Relaxed structures: ZrSn4S2Se8

Sheets with different numbers of layers were taken from layered ZrSn4S2Se8, stacked as in the bulk. Each sheet stands free in vacuum, and its atoms and in-plane lattice relaxed.

ZrSn4S2Se8 (Cm), relaxed in rVV10:
{"group": "Cm", "cell": {"a": 13.923, "b": 3.867, "c": 14.753, "beta": 95.4}, "sites": [["S", "2a", 0.0387, 0, 0.6841], ["S", "2a", 0.3605, 0, 0.5145], ["Se", "2a", 0.0716, 0.5, 0.1247], ["Se", "2a", 0.1221, 0.5, 0.4827], ["Se", "2a", 0.1776, 0, 0.9185], ["Se", "2a", 0.2243, 0, 0.2784], ["Se", "2a", 0.2774, 0.5, 0.7178], ["Se", "2a", 0.328, 0.5, 0.082], ["Se", "2a", 0.4307, 0, 0.8786], ["Se", "2a", 0.4683, 0.5, 0.3195], ["Sn", "2a", 0.006, 0, 0.0002], ["Sn", "2a", 0.1036, 0.5, 0.7972], ["Sn", "2a", 0.1994, 0, 0.5996], ["Sn", "2a", 0.2959, 0.5, 0.402], ["Zr", "2a", 0.3957, 0, 0.2002]]}

A sheet of ZrSn4S2Se8 (Cm), 1 layer, relaxed in r2SCAN+D3(BJ):
15
Lattice="16.5041 -0.0118 0 -0.4324 3.765 0 0 0 16.3119" pbc="T T F"
Se 10.8 1.24 6.403
Se 7.27 2.742 6.526
Se 13.973 3.512 6.505
Se 0.933 2.014 6.729
S 4.308 0.495 6.868
Zr 12.997 1.493 7.959
Sn 9.521 3.001 8.014
Sn 6.515 0.748 8.169
Sn 0.029 0.003 8.293
Sn 3.091 2.262 8.341
S 8.732 1.003 9.472
Se 11.707 3.252 9.573
Se 15.108 1.735 9.746
Se 5.327 2.519 9.83
Se 2.192 0.252 9.912

A sheet of ZrSn4S2Se8 (Cm), 1 layer, relaxed in rVV10:
15
Lattice="16.7884 -0.0146 0 -0.4404 3.8348 0 0 0 16.3119" pbc="T T F"
Se 10.93 1.255 6.303
Se 14.243 3.579 6.352
Se 7.384 2.791 6.551
Se 0.966 2.054 6.745
S 4.384 0.503 6.922
Zr 13.204 1.516 7.712
Sn 9.707 3.057 8.043
Sn 6.641 0.763 8.246
Sn 0.037 0.004 8.351
Sn 3.147 2.304 8.423
S 8.917 1.024 9.544
Se 11.998 3.321 9.462
Se 15.246 1.751 9.701
Se 2.207 0.253 10.033
Se 5.426 2.566 9.952

A sheet of ZrSn4S2Se8 (Cm), 2 layers, relaxed in r2SCAN+D3(BJ):
30
Lattice="16.5186 -0.0103 0 -0.4324 3.7652 0 0 0 22.3835" pbc="T T F"
Se 10.828 1.244 6.383
Se 13.974 3.512 6.434
Se 7.313 2.747 6.481
Se 0.953 2.017 6.588
S 4.357 0.5 6.758
Zr 13.034 1.497 7.931
Sn 9.547 3.004 7.991
Sn 0.05 0.006 8.15
Sn 6.541 0.751 8.112
Sn 3.114 2.265 8.209
S 8.748 1.005 9.447
Se 11.746 3.257 9.538
Se 15.183 1.744 9.646
Se 5.327 2.519 9.749
Se 2.212 0.254 9.768
Se 10.861 1.247 12.618
Se 13.987 3.514 12.645
Se 4.43 0.509 12.825
Se 0.942 2.016 12.789
S 7.435 2.761 12.891
Sn 13.065 1.501 14.183
Sn 9.629 3.013 14.228
Zr 0.04 0.005 14.325
Sn 6.64 0.763 14.363
Sn 3.135 2.267 14.425
S 11.809 3.264 15.61
Se 8.857 1.017 15.874
Se 15.206 1.746 15.864
Se 2.226 0.256 15.964
Se 5.348 2.522 15.963

A sheet of ZrSn4S2Se8 (Cm), 2 layers, relaxed in rVV10:
30
Lattice="16.872 -0.0101 0 -0.4416 3.845 0 0 0 22.3835" pbc="T T F"
Se 10.989 1.262 6.389
Se 14.272 3.587 6.371
Se 7.454 2.804 6.582
Se 0.971 2.059 6.664
S 4.437 0.51 6.873
Zr 13.277 1.525 7.776
Sn 9.758 3.069 8.123
Sn 6.675 0.767 8.249
Sn 0.047 0.005 8.273
Sn 3.163 2.311 8.349
Se 12.071 3.334 9.522
S 8.938 1.027 9.606
Se 15.385 1.767 9.685
Se 2.221 0.255 9.949
Se 5.43 2.572 9.93
Se 11.127 1.278 12.426
Se 14.413 3.603 12.594
Se 4.506 0.518 12.678
S 7.614 2.822 12.707
Se 0.89 2.05 12.815
Sn 13.351 1.533 14.053
Sn 9.855 3.08 14.075
Sn 6.799 0.781 14.218
Sn 3.196 2.315 14.334
Zr 0.073 0.008 14.474
S 12.064 3.333 15.513
Se 9.064 1.041 15.759
Se 15.512 1.782 15.917
Se 5.499 2.579 15.867
Se 2.334 0.268 15.984
